Relaxed structures: CaCd3O4

One point defect at a time was put into CaCd3O4: Ca vacancy; Cd vacancy (site 2 of 2). The perfect cell has 32 atoms. Its lattice was held, and the atoms relaxed.

CaCd3O4 (P4/mmm), relaxed in r2SCAN (VASP):
{"group": "P4/mmm", "cell": {"a": 3.361, "c": 9.443}, "sites": [["Ca", "1a", 0, 0, 0], ["Cd", "1b", 0, 0, 0.5], ["Cd", "2h", 0.5, 0.5, 0.2524], ["O", "1c", 0.5, 0.5, 0], ["O", "1d", 0.5, 0.5, 0.5], ["O", "2g", 0, 0, 0.2518]]}

CaCd3O4 (P4/mmm), relaxed in PBEsol (GPAW):
{"group": "P4/mmm", "cell": {"a": 3.337, "c": 9.361}, "sites": [["Ca", "1a", 0, 0, 0], ["Cd", "1b", 0, 0, 0.5], ["Cd", "2h", 0.5, 0.5, 0.2526], ["O", "1c", 0.5, 0.5, 0], ["O", "1d", 0.5, 0.5, 0.5], ["O", "2g", 0, 0, 0.2522]]}

A neutral Ca vacancy in CaCd3O4 (P4/mmm), 32-atom cell, relaxed in r2SCAN (VASP):
{"group": "I4/mmm", "cell": {"a": 6.722, "c": 18.887}, "sites": [["Ca", "2b", 0, 0, 0.5], ["Ca", "4c", 0, 0.5, 0], ["Cd", "4d", 0, 0.5, 0.25], ["Cd", "4e", 0, 0, 0.2543], ["Cd", "16m", 0.2434, 0.2434, 0.1217], ["O", "4e", 0, 0, 0.1366], ["O", "4e", 0, 0, 0.3731], ["O", "8f", 0.25, 0.25, 0.25], ["O", "8g", 0, 0.5, 0.1262], ["O", "8h", 0.2392, 0.2392, 0.5]]}

A neutral Ca vacancy in CaCd3O4 (P4/mmm), 32-atom cell, relaxed in PBEsol (GPAW):
{"group": "I4/mmm", "cell": {"a": 6.674, "c": 18.722}, "sites": [["Ca", "2b", 0, 0, 0.5], ["Ca", "4c", 0, 0.5, 0], ["Cd", "4d", 0, 0.5, 0.25], ["Cd", "4e", 0, 0, 0.2543], ["Cd", "16m", 0.2434, 0.2434, 0.1215], ["O", "4e", 0, 0, 0.1372], ["O", "4e", 0, 0, 0.3724], ["O", "8f", 0.25, 0.25, 0.25], ["O", "8g", 0, 0.5, 0.1265], ["O", "8h", 0.2394, 0.2394, 0.5]]}

A neutral Cd vacancy (site 2 of 2) in CaCd3O4 (P4/mmm), 32-atom cell, relaxed in r2SCAN (VASP):
{"group": "I4/mmm", "cell": {"a": 6.722, "c": 18.887}, "sites": [["Ca", "4d", 0, 0.5, 0.25], ["Ca", "4e", 0, 0, 0.2525], ["Cd", "2b", 0, 0, 0.5], ["Cd", "4c", 0, 0.5, 0], ["Cd", "16m", 0.2444, 0.2444, 0.1218], ["O", "4e", 0, 0, 0.1303], ["O", "4e", 0, 0, 0.3747], ["O", "8f", 0.25, 0.25, 0.25], ["O", "8g", 0, 0.5, 0.1235], ["O", "8h", 0.2315, 0.2315, 0.5]]}

A neutral Cd vacancy (site 2 of 2) in CaCd3O4 (P4/mmm), 32-atom cell, relaxed in PBEsol (GPAW):
{"group": "I4/mmm", "cell": {"a": 6.674, "c": 18.722}, "sites": [["Ca", "4d", 0, 0.5, 0.25], ["Ca", "4e", 0, 0, 0.2523], ["Cd", "2b", 0, 0, 0.5], ["Cd", "4c", 0, 0.5, 0], ["Cd", "16m", 0.2444, 0.2444, 0.1217], ["O", "4e", 0, 0, 0.1297], ["O", "4e", 0, 0, 0.3747], ["O", "8f", 0.25, 0.25, 0.25], ["O", "8g", 0, 0.5, 0.1232], ["O", "8h", 0.2307, 0.2307, 0.5]]}
